Relaxed structures: ScInN2

One point defect at a time was put into ScInN2: N vacancy (site 4 of 4); In vacancy (site 1 of 2); In vacancy (site 2 of 2). The perfect cell has 24 atoms. Its lattice was held, and the atoms relaxed.

A neutral N vacancy (site 4 of 4) in ScInN2 (P2/m), 24-atom cell, relaxed in PBEsol (VASP):
{"group": "C2/m", "cell": {"a": 11.108, "b": 6.482, "c": 9.622, "beta": 124.47}, "sites": [["In", "4i", 0.2478, 0.5, 0.997], ["In", "8j", 0.0004, 0.24, 0.6625], ["N", "2d", 0, 0.5, 0.5], ["N", "4f", 0.25, 0.25, 0.5], ["N", "4i", 0.0029, 0, 0.1573], ["N", "4i", 0.0046, 0.5, 0.1678], ["N", "8j", 0.2447, 0.2522, 0.1702], ["Sc", "4g", 0, 0.2469, 0], ["Sc", "4i", 0.2366, 0.5, 0.3264], ["Sc", "4i", 0.2487, 0.5, 0.6648]]}

A neutral In vacancy (site 1 of 2) in ScInN2 (P2/m), 24-atom cell, spin-polarized, relaxed in PBEsol (VASP):
23
Lattice="-5.5541 3.2412 0.0383 5.5541 3.2412 -0.0383 0.0541 3.2412 -7.9334" pbc="T T T"
Sc 0.057 6.482 -7.884
N 0.916 4.833 -6.635
N 3.81 6.482 -6.648
N 0.916 8.132 -6.635
N -1.753 6.482 -6.54
In 1.853 6.482 -5.358
Sc 4.617 4.838 -5.254
In 1.915 3.241 -5.249
Sc -0.938 4.886 -5.216
N 0.029 3.241 -3.966
N -2.789 4.775 -4.005
N 2.765 4.949 -4.044
N 0.031 6.482 -4.004
Sc 0.94 1.624 -2.642
In -1.792 3.241 -2.611
Sc 0.94 4.858 -2.642
N -3.735 3.241 -1.334
N 1.693 3.241 -1.334
N -0.773 1.68 -1.228
N -0.773 4.802 -1.228
Sc 5.518 3.241 -0.078
In 2.811 4.827 -0.109
In -2.743 4.897 -0.071

A neutral In vacancy (site 2 of 2) in ScInN2 (P2/m), 24-atom cell, relaxed in PBEsol (VASP):
{"group": "C2/m", "cell": {"a": 11.108, "b": 6.482, "c": 9.622, "beta": 124.47}, "sites": [["In", "2b", 0, 0.5, 0], ["In", "8j", 0.2427, 0.2432, 0.3212], ["N", "4h", 0, 0.2487, 0.5], ["N", "4i", 0.2334, 0.5, 0.8318], ["N", "4i", 0.2463, 0, 0.4974], ["N", "4i", 0.2494, 0, 0.8381], ["N", "8j", 0.0059, 0.2575, 0.8206], ["Sc", "4e", 0.25, 0.25, 0], ["Sc", "4i", 0.0011, 0, 0.3293], ["Sc", "4i", 0.0048, 0.5, 0.339]]}
